Relaxed structures: NiClBr

In NiClBr, every Cl atom was replaced by F or I. Each began in the structure of NiClBr, and the atoms and the lattice relaxed within its symmetry.

NiClBr (R3m), spin-polarized, relaxed in rev-vdW-DF2 (VASP):
{"group": "R3m", "cell": {"a": 3.553, "c": 17.574}, "sites": [["Br", "3a", 0, 0, 0.2544], ["Cl", "3a", 0, 0, 0.7424], ["Ni", "3a", 0, 0, 0.0033]]}

NiFBr (R3m), spin-polarized, relaxed in rev-vdW-DF2 (VASP):
{"group": "R3m", "cell": {"a": 3.408, "c": 15.149}, "sites": [["Br", "3a", 0, 0, 0.2493], ["F", "3a", 0, 0, 0.7388], ["Ni", "3a", 0, 0, 0.0119]]}

NiIBr (R3m), spin-polarized, relaxed in rev-vdW-DF2 (VASP):
{"group": "R3m", "cell": {"a": 3.798, "c": 18.778}, "sites": [["Br", "3a", 0, 0, 0.2571], ["I", "3a", 0, 0, 0.7457], ["Ni", "3a", 0, 0, 0.9972]]}
